Relaxed structures: Zn5S2SeTe2

In Zn5S2SeTe2, a fraction x of the Zn atoms was replaced by Mg. Every composition used one cell of 10 atoms with 5 of these sites, and the atoms and the lattice relaxed.

Zn5S2SeTe2 (Cm), relaxed in PBEsol+D3(BJ) (SIESTA):
{"group": "Cm", "cell": {"a": 13.358, "b": 4.027, "c": 9.824, "beta": 120.0}, "sites": [["S", "2a", 0.2996, 0.5, 0.4606], ["S", "2a", 0.3969, 0, 0.8414], ["Se", "2a", 0.0012, 0, 0.2409], ["Te", "2a", 0.098, 0.5, 0.642], ["Te", "2a", 0.2066, 0, 0.0664], ["Zn", "2a", 0.0867, 0.5, 0.8987], ["Zn", "2a", 0.209, 0, 0.3349], ["Zn", "2a", 0.3147, 0.5, 0.707], ["Zn", "2a", 0.4096, 0, 0.0853], ["Zn", "2a", 0.4777, 0.5, 0.4728]]}

Mg2Zn3S2SeTe2 (Cm), relaxed in PBEsol (our DFT code):
{"group": "Cm", "cell": {"a": 13.692, "b": 4.11, "c": 10.01, "beta": 119.22}, "sites": [["Mg", "2a", 0.0824, 0.5, 0.8925], ["Mg", "2a", 0.2111, 0, 0.3437], ["S", "2a", 0.3126, 0.5, 0.475], ["S", "2a", 0.3894, 0, 0.842], ["Se", "2a", 0.4957, 0.5, 0.2343], ["Te", "2a", 0.098, 0.5, 0.6284], ["Te", "2a", 0.2097, 0, 0.0681], ["Zn", "2a", 0.3123, 0.5, 0.709], ["Zn", "2a", 0.406, 0, 0.0865], ["Zn", "2a", 0.4827, 0.5, 0.4705]]}

Mg2Zn3S2SeTe2 (Cm), relaxed in PBEsol+D3(BJ) (SIESTA):
{"group": "Cm", "cell": {"a": 13.664, "b": 4.108, "c": 9.945, "beta": 119.25}, "sites": [["Mg", "2a", 0.0841, 0.5, 0.8926], ["Mg", "2a", 0.2101, 0, 0.3471], ["S", "2a", 0.3116, 0.5, 0.4745], ["S", "2a", 0.3906, 0, 0.8411], ["Se", "2a", 0.4956, 0.5, 0.2321], ["Te", "2a", 0.0984, 0.5, 0.6272], ["Te", "2a", 0.2097, 0, 0.0707], ["Zn", "2a", 0.3145, 0.5, 0.7117], ["Zn", "2a", 0.4053, 0, 0.0849], ["Zn", "2a", 0.4801, 0.5, 0.468]]}

Mg3Zn2S2SeTe2 (Cm), relaxed in PBEsol (our DFT code):
{"group": "Cm", "cell": {"a": 13.994, "b": 4.124, "c": 10.288, "beta": 121.45}, "sites": [["Mg", "2a", 0.0863, 0.5, 0.901], ["Mg", "2a", 0.4112, 0, 0.0808], ["Mg", "2a", 0.4737, 0.5, 0.4662], ["S", "2a", 0.2952, 0.5, 0.4625], ["S", "2a", 0.3903, 0, 0.8283], ["Se", "2a", 0.0093, 0, 0.2437], ["Te", "2a", 0.1035, 0.5, 0.6475], ["Te", "2a", 0.2139, 0, 0.0852], ["Zn", "2a", 0.2091, 0, 0.3374], ["Zn", "2a", 0.3074, 0.5, 0.6975]]}

Mg3Zn2S2SeTe2 (Cm), relaxed in PBEsol+D3(BJ) (SIESTA):
{"group": "Cm", "cell": {"a": 13.99, "b": 4.122, "c": 10.274, "beta": 122.33}, "sites": [["Mg", "2a", 0.088, 0.5, 0.9025], ["Mg", "2a", 0.4108, 0, 0.0778], ["Mg", "2a", 0.4715, 0.5, 0.4628], ["S", "2a", 0.2955, 0.5, 0.4633], ["S", "2a", 0.3908, 0, 0.8271], ["Se", "2a", 0.0077, 0, 0.242], ["Te", "2a", 0.1023, 0.5, 0.6471], ["Te", "2a", 0.2166, 0, 0.0887], ["Zn", "2a", 0.2094, 0, 0.3407], ["Zn", "2a", 0.3075, 0.5, 0.6981]]}

Mg4ZnS2SeTe2 (Cm), relaxed in PBEsol (our DFT code):
{"group": "Cm", "cell": {"a": 14.092, "b": 4.19, "c": 10.322, "beta": 120.74}, "sites": [["Mg", "2a", 0.0847, 0.5, 0.896], ["Mg", "2a", 0.2087, 0, 0.3431], ["Mg", "2a", 0.4058, 0, 0.0783], ["Mg", "2a", 0.4793, 0.5, 0.4708], ["S", "2a", 0.3045, 0.5, 0.4724], ["S", "2a", 0.3913, 0, 0.8299], ["Se", "2a", 0.4999, 0.5, 0.2371], ["Te", "2a", 0.1067, 0.5, 0.6453], ["Te", "2a", 0.2073, 0, 0.0733], ["Zn", "2a", 0.3119, 0.5, 0.7039]]}

Mg4ZnS2SeTe2 (Cm), relaxed in PBEsol+D3(BJ) (SIESTA):
{"group": "Cm", "cell": {"a": 14.072, "b": 4.189, "c": 10.275, "beta": 121.34}, "sites": [["Mg", "2a", 0.0225, 0, 0.5318], ["Mg", "2a", 0.0948, 0.5, 0.9236], ["Mg", "2a", 0.2914, 0.5, 0.6545], ["Mg", "2a", 0.4139, 0, 0.1026], ["S", "2a", 0.1084, 0.5, 0.171], ["S", "2a", 0.1958, 0, 0.5279], ["Se", "2a", 0.0007, 0, 0.7646], ["Te", "2a", 0.2909, 0.5, 0.9234], ["Te", "2a", 0.3942, 0, 0.3555], ["Zn", "2a", 0.1874, 0, 0.295]]}

Mg5S2SeTe2 (Cm), relaxed in PBEsol (our DFT code):
{"group": "Cm", "cell": {"a": 14.168, "b": 4.261, "c": 10.403, "beta": 120.34}, "sites": [["Mg", "2a", 0.0877, 0.5, 0.8986], ["Mg", "2a", 0.2078, 0, 0.3358], ["Mg", "2a", 0.3145, 0.5, 0.7073], ["Mg", "2a", 0.4106, 0, 0.0871], ["Mg", "2a", 0.4761, 0.5, 0.4691], ["S", "2a", 0.2991, 0.5, 0.4609], ["S", "2a", 0.3976, 0, 0.842], ["Se", "2a", 0.0011, 0, 0.2398], ["Te", "2a", 0.0974, 0.5, 0.6404], ["Te", "2a", 0.2081, 0, 0.0691]]}

Mg5S2SeTe2 (Cm), relaxed in PBEsol+D3(BJ) (SIESTA):
{"group": "Cm", "cell": {"a": 14.111, "b": 4.263, "c": 10.354, "beta": 120.82}, "sites": [["Mg", "2a", 0.0248, 0, 0.5326], ["Mg", "2a", 0.0897, 0.5, 0.9142], ["Mg", "2a", 0.1853, 0, 0.2919], ["Mg", "2a", 0.2919, 0.5, 0.6618], ["Mg", "2a", 0.4112, 0, 0.1006], ["S", "2a", 0.1027, 0.5, 0.1594], ["S", "2a", 0.2011, 0, 0.5388], ["Se", "2a", 0.4995, 0.5, 0.7618], ["Te", "2a", 0.2909, 0.5, 0.9284], ["Te", "2a", 0.4029, 0, 0.3605]]}
